Relaxed structures: Cd4SeTe3

Hydrostatic pressure was applied to Cd4SeTe3. The atoms and the lattice relaxed at each pressure.

Cd4SeTe3 (R3m), at 2 GPa, relaxed in PBE (Quantum ESPRESSO):
{"group": "R3m", "cell": {"a": 4.542, "c": 44.443}, "sites": [["Cd", "3a", 0, 0, 0.2539], ["Cd", "3a", 0, 0, 0.5011], ["Cd", "3a", 0, 0, 0.7487], ["Cd", "3a", 0, 0, 0.9963], ["Se", "3a", 0, 0, 0.9366], ["Te", "3a", 0, 0, 0.1902], ["Te", "3a", 0, 0, 0.4378], ["Te", "3a", 0, 0, 0.6854]]}

Cd4SeTe3 (R3m), at 4 GPa, relaxed in PBE (Quantum ESPRESSO):
{"group": "R3m", "cell": {"a": 4.482, "c": 43.862}, "sites": [["Cd", "3a", 0, 0, 0.2541], ["Cd", "3a", 0, 0, 0.5012], ["Cd", "3a", 0, 0, 0.7486], ["Cd", "3a", 0, 0, 0.9961], ["Se", "3a", 0, 0, 0.9364], ["Te", "3a", 0, 0, 0.1904], ["Te", "3a", 0, 0, 0.4379], ["Te", "3a", 0, 0, 0.6853]]}

Cd4SeTe3 (R3m), at 6 GPa, relaxed in PBE (Quantum ESPRESSO):
{"group": "R3m", "cell": {"a": 4.433, "c": 43.361}, "sites": [["Cd", "3a", 0, 0, 0.2544], ["Cd", "3a", 0, 0, 0.5012], ["Cd", "3a", 0, 0, 0.7486], ["Cd", "3a", 0, 0, 0.9959], ["Se", "3a", 0, 0, 0.9361], ["Te", "3a", 0, 0, 0.1906], ["Te", "3a", 0, 0, 0.4379], ["Te", "3a", 0, 0, 0.6853]]}
